Relaxed structures: RbTlIn2Cl4

In RbTlIn2Cl4, one Rb atom in 4 was replaced by Na or Cs. All runs used one cell of 32 atoms, in which the atoms and the lattice relaxed.

RbTlIn2Cl4 (P2/m), relaxed in HSE06 (VASP):
{"group": "P2/m", "cell": {"a": 7.989, "b": 4.619, "c": 7.992, "beta": 109.5}, "sites": [["Cl", "2m", 0.2527, 0, 0.75], ["Cl", "2n", 0.2542, 0.5, 0.2525], ["In", "1e", 0.5, 0.5, 0], ["In", "1g", 0.5, 0, 0.5], ["Rb", "1a", 0, 0, 0], ["Tl", "1f", 0, 0.5, 0.5]]}

RbTlIn2Cl4 (P2/m), relaxed in BEEF-vdW (VASP):
{"group": "P2/m", "cell": {"a": 8.123, "b": 4.704, "c": 8.138, "beta": 109.55}, "sites": [["Cl", "2m", 0.2527, 0, 0.7506], ["Cl", "2n", 0.2534, 0.5, 0.2517], ["In", "1e", 0.5, 0.5, 0], ["In", "1g", 0.5, 0, 0.5], ["Rb", "1a", 0, 0, 0], ["Tl", "1f", 0, 0.5, 0.5]]}

Na substituting for Rb in RbTlIn2Cl4 (P2/m), 1 in 4, relaxed in HSE06 (VASP):
{"group": "C2/m", "cell": {"a": 18.256, "b": 9.208, "c": 13.002, "beta": 90.71}, "sites": [["Cl", "4i", 0.0007, 0, 0.7657], ["Cl", "4i", 0.003, 0.5, 0.7512], ["Cl", "4i", 0.241, 0, 0.2487], ["Cl", "4i", 0.2489, 0, 0.7565], ["Cl", "8j", 0.1138, 0.2114, 0.0122], ["Cl", "8j", 0.1221, 0.2461, 0.513], ["In", "2c", 0, 0, 0.5], ["In", "2d", 0, 0.5, 0.5], ["In", "4i", 0.235, 0, 0.0054], ["In", "8j", 0.1201, 0.2449, 0.2478], ["Na", "2a", 0, 0, 0], ["Rb", "2b", 0, 0.5, 0], ["Rb", "4i", 0.248, 0.5, 0.4966], ["Tl", "8j", 0.1263, 0.2474, 0.7552]]}

Na substituting for Rb in RbTlIn2Cl4 (P2/m), 1 in 4, relaxed in PBEsol (VASP):
{"group": "C2/m", "cell": {"a": 17.72, "b": 8.995, "c": 12.63, "beta": 90.24}, "sites": [["Cl", "4i", 0.0013, 0.5, 0.2508], ["Cl", "4i", 0.0022, 0, 0.2356], ["Cl", "4i", 0.2469, 0, 0.2481], ["Cl", "4i", 0.2472, 0, 0.7567], ["Cl", "8j", 0.117, 0.2148, 0.0045], ["Cl", "8j", 0.1216, 0.246, 0.5034], ["In", "2c", 0, 0, 0.5], ["In", "2d", 0, 0.5, 0.5], ["In", "4i", 0.2434, 0, 0.0008], ["In", "8j", 0.1234, 0.2449, 0.2473], ["Na", "2a", 0, 0, 0], ["Rb", "2b", 0, 0.5, 0], ["Rb", "4i", 0.2479, 0.5, 0.4974], ["Tl", "8j", 0.1236, 0.2479, 0.7535]]}

Na substituting for Rb in RbTlIn2Cl4 (P2/m), 1 in 4, relaxed in r2SCAN (VASP) (doubtful: the cells may differ in a second way, such as a distortion that only some of them made, so their differences needn't come from the stated change):
{"group": "C2/m", "cell": {"a": 17.409, "b": 9.234, "c": 12.839, "beta": 92.38}, "sites": [["Cl", "4i", 0.0099, 0, 0.7749], ["Cl", "4i", 0.014, 0.5, 0.7539], ["Cl", "4i", 0.2276, 0, 0.276], ["Cl", "4i", 0.2414, 0.5, 0.2104], ["Cl", "8j", 0.1179, 0.2055, 0.0309], ["Cl", "8j", 0.123, 0.2434, 0.5373], ["In", "2c", 0, 0, 0.5], ["In", "2d", 0, 0.5, 0.5], ["In", "4i", 0.2464, 0, 0.0217], ["In", "8j", 0.1104, 0.2369, 0.2581], ["Na", "2a", 0, 0, 0], ["Rb", "2b", 0, 0.5, 0], ["Rb", "4i", 0.2413, 0.5, 0.4704], ["Tl", "8j", 0.1391, 0.2576, 0.7721]]}

Na substituting for Rb in RbTlIn2Cl4 (P2/m), 1 in 4, relaxed in BEEF-vdW (VASP):
{"group": "C2/m", "cell": {"a": 18.587, "b": 9.373, "c": 13.192, "beta": 90.3}, "sites": [["Cl", "4i", 0.0007, 0.5, 0.2497], ["Cl", "4i", 0.0024, 0, 0.2338], ["Cl", "4i", 0.2466, 0, 0.2486], ["Cl", "4i", 0.2469, 0, 0.7555], ["Cl", "8j", 0.113, 0.2132, 0.0028], ["Cl", "8j", 0.1224, 0.2462, 0.502], ["In", "2c", 0, 0, 0.5], ["In", "2d", 0, 0.5, 0.5], ["In", "4i", 0.2357, 0, 0.0002], ["In", "8j", 0.1225, 0.2442, 0.246], ["Na", "2a", 0, 0, 0], ["Rb", "2b", 0, 0.5, 0], ["Rb", "4i", 0.2482, 0.5, 0.4978], ["Tl", "8j", 0.1237, 0.2475, 0.7525]]}

Cs substituting for Rb in RbTlIn2Cl4 (P2/m), 1 in 4, relaxed in HSE06 (VASP):
{"group": "C2/m", "cell": {"a": 18.458, "b": 9.29, "c": 13.211, "beta": 90.21}, "sites": [["Cl", "4i", 0.005, 0.5, 0.7443], ["Cl", "4i", 0.0102, 0, 0.7393], ["Cl", "4i", 0.2381, 0.5, 0.2529], ["Cl", "4i", 0.2442, 0, 0.253], ["Cl", "8j", 0.1241, 0.2522, 0.4767], ["Cl", "8j", 0.1301, 0.2685, 0.9762], ["Cs", "2a", 0, 0, 0], ["In", "2c", 0, 0, 0.5], ["In", "2d", 0, 0.5, 0.5], ["In", "4i", 0.2464, 0.5, 0.9943], ["In", "8j", 0.1232, 0.2532, 0.2522], ["Rb", "2b", 0, 0.5, 0], ["Rb", "4i", 0.2489, 0, 0.5004], ["Tl", "8j", 0.1284, 0.2524, 0.7455]]}

Cs substituting for Rb in RbTlIn2Cl4 (P2/m), 1 in 4, relaxed in PBEsol (VASP):
{"group": "C2/m", "cell": {"a": 17.97, "b": 9.069, "c": 12.777, "beta": 90.13}, "sites": [["Cl", "4i", 0, 0.5, 0.2532], ["Cl", "4i", 0.002, 0, 0.7408], ["Cl", "4i", 0.2458, 0.5, 0.2501], ["Cl", "4i", 0.2488, 0, 0.2495], ["Cl", "8j", 0.123, 0.2523, 0.4931], ["Cl", "8j", 0.1307, 0.2663, 0.9946], ["Cs", "2a", 0, 0, 0], ["In", "2c", 0, 0, 0.5], ["In", "2d", 0, 0.5, 0.5], ["In", "4i", 0.2495, 0, 0.001], ["In", "8j", 0.125, 0.2526, 0.2518], ["Rb", "2b", 0, 0.5, 0], ["Rb", "4i", 0.2488, 0, 0.4996], ["Tl", "8j", 0.1262, 0.2519, 0.7484]]}

Cs substituting for Rb in RbTlIn2Cl4 (P2/m), 1 in 4, relaxed in r2SCAN (VASP) (doubtful: the cells may differ in a second way, such as a distortion that only some of them made, so their differences needn't come from the stated change):
{"group": "C2/m", "cell": {"a": 17.736, "b": 9.212, "c": 13.169, "beta": 90.09}, "sites": [["Cl", "4i", 0.0017, 0.5, 0.2578], ["Cl", "4i", 0.0082, 0, 0.2623], ["Cl", "4i", 0.2385, 0.5, 0.7528], ["Cl", "4i", 0.2458, 0, 0.7369], ["Cl", "8j", 0.1233, 0.2528, 0.5461], ["Cl", "8j", 0.1329, 0.2766, 0.0493], ["Cs", "2a", 0, 0, 0], ["In", "2c", 0, 0, 0.5], ["In", "2d", 0, 0.5, 0.5], ["In", "4i", 0.2491, 0, 0.9759], ["In", "8j", 0.1241, 0.2533, 0.7625], ["Rb", "2b", 0, 0.5, 0], ["Rb", "4i", 0.2472, 0, 0.4924], ["Tl", "8j", 0.1278, 0.252, 0.2713]]}

Cs substituting for Rb in RbTlIn2Cl4 (P2/m), 1 in 4, relaxed in BEEF-vdW (VASP):
{"group": "C2/m", "cell": {"a": 18.806, "b": 9.461, "c": 13.373, "beta": 90.27}, "sites": [["Cl", "4i", 0.0014, 0.5, 0.747], ["Cl", "4i", 0.0043, 0, 0.7408], ["Cl", "4i", 0.2442, 0.5, 0.2518], ["Cl", "4i", 0.2469, 0, 0.2515], ["Cl", "8j", 0.1244, 0.2522, 0.489], ["Cl", "8j", 0.1294, 0.2646, 0.9894], ["Cs", "2a", 0, 0, 0], ["In", "2c", 0, 0, 0.5], ["In", "2d", 0, 0.5, 0.5], ["In", "4i", 0.2475, 0.5, 0.9991], ["In", "8j", 0.1243, 0.2525, 0.2535], ["Rb", "2b", 0, 0.5, 0], ["Rb", "4i", 0.249, 0, 0.4998], ["Tl", "8j", 0.1271, 0.252, 0.7485]]}
